Computed properties of HfTi2Ta2N5 (R-3m)

This crystal was modelled from HfTi2Nb2N5 (R-3m; itself made from TiN by substitution) by replacing Nb by Ta.

Method
The geometry is from PBEsol (VASP, 520 eV cutoff) under symmetry constraints. Values from the machine-learned potential PET-OMAD-S follow a separate relaxation.

Computing times, on virtual CPUs of a shared server
Method | k-points | One run
PBEsol (VASP) | 11×11×11 | 5.5 min on 2 CPUs
PET-OMAD-S | n/a | under 1 s on 1 CPU
One run is the wall time to compute the 10-atom cell from scratch, at fixed geometry with those k-points, plus any analysis of its bands, orbitals and charges, which differs between methods.

A machine-learned potential finds that this structure, once disturbed, distorts and gains at least 13 meV per atom. The density of states is a broadened average over interpolated bands, and can be 20% or more from the value at the Fermi level itself. In a related crystal, the density of states at E_F still moved on a denser k-mesh.

Structure
The crystal is trigonal (R-3m). Its primitive cell in POSCAR format:
HfTi2Ta2N5
1.0
1.5338 0 2.6565
-3.0675 0 0
1.5338 -12.5352 -0.8855
N Ti Ta Hf
5 2 2 1
Direct
0.2984 0.5967 0.8951
0.9013 0.8025 0.7038
0.5 0 0.5
0.0987 0.1975 0.2962
0.7016 0.4033 0.1049
0.5994 0.1987 0.7981
0.4006 0.8013 0.2019
0.2014 0.4028 0.6043
0.7986 0.5972 0.3957
0 0 0

Properties
Property | PBEsol | PET-OMAD-S
Formation energy (eV/atom) | −1.611 | −1.617
Volume per atom (Å³) | 10.21 | 10.21
Bulk modulus (GPa) | n/a | 282
Density of states at E_F (states/eV per atom) | 0.34 | n/a

It has no band gap in PBEsol, and the states at the Fermi level are mainly Ti d and Ta d.

Stability
At 0 K, PET-OMAD-S finds it unstable, with imaginary vibration in a supercell of 40 atoms (down to 181i cm⁻¹).